Zn2GeTe3 (P3m1)

Zn2GeTe3 was built from Zn2GeS3 (P3m1) by replacing S by Te.

VASP relaxed the cell in rev-vdW-DF2, with PBE PAW potentials (Zn, Ge_d, Te), a 500 eV cutoff, Gaussian smearing of 0.02 eV. That geometry also served for the hybrid HSE06@PBE (GPAW), LDA+SOC (GPAW) and rSCAN (GPAW).

Computing times, on virtual CPUs of a shared server
Method | k-points | One run
rev-vdW-DF2 (VASP) | 6×6×2 | not given
LDA+SOC (GPAW) | 6×6×2 | 87 s on 2 CPUs
rSCAN (GPAW) | 6×6×2 | 3.4 min on 2 CPUs
HSE06@PBE (GPAW) | 4×4×1 | 42 s on 2 CPUs
One run is the wall time to compute the 6-atom cell from scratch, at fixed geometry with those k-points, plus any analysis of its bands, orbitals and charges, which differs between methods.

A machine-learned potential finds that this structure, once disturbed, distorts and gains at least 81 meV per atom. The HSE06@PBE k-mesh misses a band edge, which was reached by a step of 0.46 eV along the rev-vdW-DF2 bands.

The crystal is trigonal (P3m1). Its primitive cell in extended XYZ format, in Å:
6
Lattice="4.328 0 0 -2.164 3.7482 0 0 0 11.7196" pbc="T T T"
Te 0 0 3.232
Te 2.164 1.249 6.82
Te 0 2.499 10.369
Zn 2.164 1.249 4.112
Zn 0 2.499 7.649
Ge 0 0 0.046

Zn has 4 Te at 2.63 to 2.72 Å; Ge has 4 Te at 2.86 to 3.19 Å.

Property | Method and value
Band gap (eV) | rev-vdW-DF2 gives 0.72, HSE06@PBE gives 1.26, LDA+SOC gives 0.46, rSCAN gives 0.91
Formation energy (eV/atom) | rev-vdW-DF2 gives −0.194
Volume per atom (Å³) | rev-vdW-DF2 gives 31.69
Harmonic-mean hole mass (m_e) | LDA+SOC gives 0.31

In rev-vdW-DF2 the gap is indirect; the valence edge is mainly Te p.

At 0 K, local-orbital LDA in the program CP2K finds it unstable against strain.